Relaxed structures: NbIrZn

In NbIrZn, every Ir atom was replaced by Cu, Pt or Au. Each began in the structure of NbIrZn, and the atoms and the lattice relaxed within its symmetry.

NbIrZn (Cmcm), relaxed in LDA (VASP):
{"group": "Cmcm", "cell": {"a": 4.206, "b": 8.601, "c": 5.051}, "sites": [["Ir", "4c", 0, 0.389, 0.25], ["Nb", "4c", 0, 0.2901, 0.75], ["Zn", "4a", 0, 0, 0]]}

NbIrZn (Cmcm), relaxed in BEEF-vdW (VASP):
{"group": "Cmcm", "cell": {"a": 4.304, "b": 8.694, "c": 5.18}, "sites": [["Ir", "4c", 0, 0.3858, 0.25], ["Nb", "4c", 0, 0.2908, 0.75], ["Zn", "4a", 0, 0, 0]]}

NbIrZn (Cmcm), relaxed in r2SCAN (our DFT code):
{"group": "Cmcm", "cell": {"a": 4.245, "b": 8.699, "c": 5.114}, "sites": [["Ir", "4c", 0, 0.3882, 0.25], ["Nb", "4c", 0, 0.2898, 0.75], ["Zn", "4a", 0, 0, 0]]}

NbIrZn (Cmcm), relaxed in HSE06 (our DFT code):
{"group": "Cmcm", "cell": {"a": 4.259, "b": 8.636, "c": 5.113}, "sites": [["Ir", "4c", 0, 0.3867, 0.25], ["Nb", "4c", 0, 0.2897, 0.75], ["Zn", "4a", 0, 0, 0]]}

NbCuZn (Cmcm), relaxed in LDA (VASP):
{"group": "Cmcm", "cell": {"a": 3.816, "b": 8.574, "c": 5.082}, "sites": [["Cu", "4c", 0, 0.3958, 0.25], ["Nb", "4c", 0, 0.3003, 0.75], ["Zn", "4a", 0, 0, 0]]}

NbCuZn (Cmcm), relaxed in BEEF-vdW (VASP):
{"group": "Cmcm", "cell": {"a": 3.958, "b": 8.679, "c": 5.252}, "sites": [["Cu", "4c", 0, 0.3911, 0.25], ["Nb", "4c", 0, 0.3022, 0.75], ["Zn", "4a", 0, 0, 0]]}

NbCuZn (Cmcm), relaxed in r2SCAN (our DFT code):
{"group": "Cmcm", "cell": {"a": 3.862, "b": 8.706, "c": 5.156}, "sites": [["Cu", "4c", 0, 0.396, 0.25], ["Nb", "4c", 0, 0.3003, 0.75], ["Zn", "4a", 0, 0, 0]]}

NbCuZn (Cmcm), relaxed in HSE06 (our DFT code):
{"group": "Cmcm", "cell": {"a": 3.948, "b": 8.465, "c": 5.247}, "sites": [["Cu", "4c", 0, 0.3863, 0.25], ["Nb", "4c", 0, 0.3052, 0.75], ["Zn", "4a", 0, 0, 0]]}

NbCuZn (Cmcm), held on the lattice of NbIrZn, relaxed in PBEsol (our DFT code):
{"group": "Cmcm", "cell": {"a": 4.227, "b": 8.645, "c": 5.079}, "sites": [["Cu", "4c", 0, 0.3971, 0.25], ["Nb", "4c", 0, 0.2962, 0.75], ["Zn", "4a", 0, 0, 0]]}

NbCuZn (Cmcm), held on the lattice of NbIrZn, relaxed in r2SCAN (our DFT code):
{"group": "Cmcm", "cell": {"a": 4.245, "b": 8.698, "c": 5.114}, "sites": [["Cu", "4c", 0, 0.3976, 0.25], ["Nb", "4c", 0, 0.2967, 0.75], ["Zn", "4a", 0, 0, 0]]}

NbCuZn (Cmcm), held on the lattice of NbIrZn, relaxed in HSE06 (our DFT code):
{"group": "Cmcm", "cell": {"a": 4.259, "b": 8.637, "c": 5.113}, "sites": [["Cu", "4c", 0, 0.3946, 0.25], ["Nb", "4c", 0, 0.2979, 0.75], ["Zn", "4a", 0, 0, 0]]}
